Relaxed structures: NiB

In NiB, one Ni atom in 12 was replaced by In or Sb. All runs used one cell of 24 atoms, in which the atoms and the lattice relaxed.

NiB (Cmcm), relaxed in SOGGA (VASP):
{"group": "Cmcm", "cell": {"a": 2.866, "b": 7.313, "c": 2.971}, "sites": [["B", "4c", 0, 0.4313, 0.25], ["Ni", "4c", 0, 0.1468, 0.25]]}

In substituting for Ni in NiB (Cmcm), 1 in 12, relaxed in r2SCAN (our DFT code):
{"group": "Imm2", "cell": {"a": 5.979, "b": 9.105, "c": 7.423}, "sites": [["B", "2a", 0, 0, 0.9423], ["B", "2b", 0, 0.5, 0.4056], ["B", "4c", 0.2442, 0, 0.8013], ["B", "4d", 0, 0.1673, 0.4476], ["B", "4d", 0, 0.3207, 0.9462], ["B", "8e", 0.243, 0.1789, 0.3204], ["In", "2b", 0, 0.5, 0.7139], ["Ni", "2a", 0, 0, 0.2345], ["Ni", "4c", 0.2478, 0, 0.5204], ["Ni", "4d", 0, 0.1638, 0.7282], ["Ni", "4d", 0, 0.3295, 0.2258], ["Ni", "8e", 0.2435, 0.1624, 0.0207]]}

In substituting for Ni in NiB (Cmcm), 1 in 12, relaxed in PBEsol (our DFT code):
{"group": "Imm2", "cell": {"a": 5.979, "b": 9.019, "c": 7.416}, "sites": [["B", "2a", 0, 0, 0.3424], ["B", "2b", 0, 0.5, 0.8069], ["B", "4c", 0.2445, 0.5, 0.9487], ["B", "4d", 0, 0.1792, 0.8035], ["B", "4d", 0, 0.3325, 0.3022], ["B", "8e", 0.2428, 0.3209, 0.4307], ["In", "2a", 0, 0, 0.036], ["Ni", "2b", 0, 0.5, 0.5153], ["Ni", "4c", 0.2483, 0.5, 0.2299], ["Ni", "4d", 0, 0.1697, 0.5245], ["Ni", "4d", 0, 0.3363, 0.0219], ["Ni", "8e", 0.244, 0.3374, 0.7288]]}

In substituting for Ni in NiB (Cmcm), 1 in 12, relaxed in SOGGA (VASP):
{"group": "Imm2", "cell": {"a": 5.977, "b": 8.931, "c": 7.43}, "sites": [["B", "2a", 0, 0, 0.9435], ["B", "2b", 0, 0.5, 0.4097], ["B", "4c", 0.2447, 0, 0.8008], ["B", "4d", 0, 0.1678, 0.4484], ["B", "4d", 0, 0.3207, 0.9472], ["B", "8e", 0.2426, 0.1795, 0.3183], ["In", "2b", 0, 0.5, 0.7146], ["Ni", "2a", 0, 0, 0.2351], ["Ni", "4c", 0.249, 0, 0.5197], ["Ni", "4d", 0, 0.1638, 0.7281], ["Ni", "4d", 0, 0.3307, 0.2253], ["Ni", "8e", 0.2445, 0.1623, 0.0212]]}

In substituting for Ni in NiB (Cmcm), 1 in 12, relaxed in HSE06 (our DFT code):
{"group": "Imm2", "cell": {"a": 5.98, "b": 8.956, "c": 7.483}, "sites": [["B", "2a", 0, 0, 0.941], ["B", "2b", 0, 0.5, 0.4052], ["B", "4c", 0.2435, 0, 0.7998], ["B", "4d", 0, 0.1666, 0.4475], ["B", "4d", 0, 0.3188, 0.9453], ["B", "8e", 0.2421, 0.1792, 0.3233], ["In", "2b", 0, 0.5, 0.7142], ["Ni", "2a", 0, 0, 0.2369], ["Ni", "4c", 0.249, 0.5, 0.0209], ["Ni", "4d", 0, 0.1642, 0.7279], ["Ni", "4d", 0, 0.3289, 0.2254], ["Ni", "8e", 0.2448, 0.1601, 0.019]]}

Sb substituting for Ni in NiB (Cmcm), 1 in 12, relaxed in r2SCAN (our DFT code):
{"group": "Imm2", "cell": {"a": 6.002, "b": 9.287, "c": 7.342}, "sites": [["B", "2a", 0, 0, 0.3417], ["B", "2b", 0, 0.5, 0.8053], ["B", "4c", 0.2437, 0.5, 0.9422], ["B", "4d", 0, 0.1762, 0.8074], ["B", "4d", 0, 0.3354, 0.3049], ["B", "8e", 0.2433, 0.3236, 0.4352], ["Ni", "2b", 0, 0.5, 0.5202], ["Ni", "4c", 0.2385, 0.5, 0.2254], ["Ni", "4d", 0, 0.1662, 0.5218], ["Ni", "4d", 0, 0.34, 0.02], ["Ni", "8e", 0.2387, 0.3278, 0.7278], ["Sb", "2a", 0, 0, 0.0377]]}

Sb substituting for Ni in NiB (Cmcm), 1 in 12, relaxed in PBEsol (our DFT code):
{"group": "Imm2", "cell": {"a": 6.0, "b": 9.206, "c": 7.338}, "sites": [["B", "2a", 0, 0, 0.9463], ["B", "2b", 0, 0.5, 0.409], ["B", "4c", 0.2433, 0, 0.8077], ["B", "4d", 0, 0.1653, 0.4461], ["B", "4d", 0, 0.3248, 0.9427], ["B", "8e", 0.2428, 0.1765, 0.3143], ["Ni", "2a", 0, 0, 0.2308], ["Ni", "4c", 0.2394, 0, 0.5246], ["Ni", "4d", 0, 0.1603, 0.7302], ["Ni", "4d", 0, 0.3347, 0.2281], ["Ni", "8e", 0.2382, 0.1723, 0.022], ["Sb", "2b", 0, 0.5, 0.7102]]}

Sb substituting for Ni in NiB (Cmcm), 1 in 12, relaxed in SOGGA (VASP):
{"group": "Imm2", "cell": {"a": 5.992, "b": 9.124, "c": 7.355}, "sites": [["B", "2a", 0, 0, 0.3396], ["B", "2b", 0, 0.5, 0.8031], ["B", "4c", 0.2434, 0.5, 0.9432], ["B", "4d", 0, 0.175, 0.8065], ["B", "4d", 0, 0.3343, 0.3031], ["B", "8e", 0.2425, 0.323, 0.4363], ["Ni", "2b", 0, 0.5, 0.5188], ["Ni", "4c", 0.2402, 0.5, 0.2261], ["Ni", "4d", 0, 0.1652, 0.5221], ["Ni", "4d", 0, 0.3397, 0.0197], ["Ni", "8e", 0.2389, 0.3284, 0.7282], ["Sb", "2a", 0, 0, 0.0393]]}

Sb substituting for Ni in NiB (Cmcm), 1 in 12, relaxed in HSE06 (our DFT code):
{"group": "Imm2", "cell": {"a": 5.976, "b": 9.107, "c": 7.425}, "sites": [["B", "2a", 0, 0, 0.3446], ["B", "2b", 0, 0.5, 0.8062], ["B", "4c", 0.2434, 0.5, 0.9463], ["B", "4d", 0, 0.1806, 0.8076], ["B", "4d", 0, 0.3376, 0.3062], ["B", "8e", 0.243, 0.3223, 0.4306], ["Ni", "2b", 0, 0.5, 0.5193], ["Ni", "4c", 0.2442, 0.5, 0.2266], ["Ni", "4d", 0, 0.1687, 0.5252], ["Ni", "4d", 0, 0.3403, 0.0195], ["Ni", "8e", 0.2487, 0.3337, 0.7273], ["Sb", "2a", 0, 0, 0.0353]]}
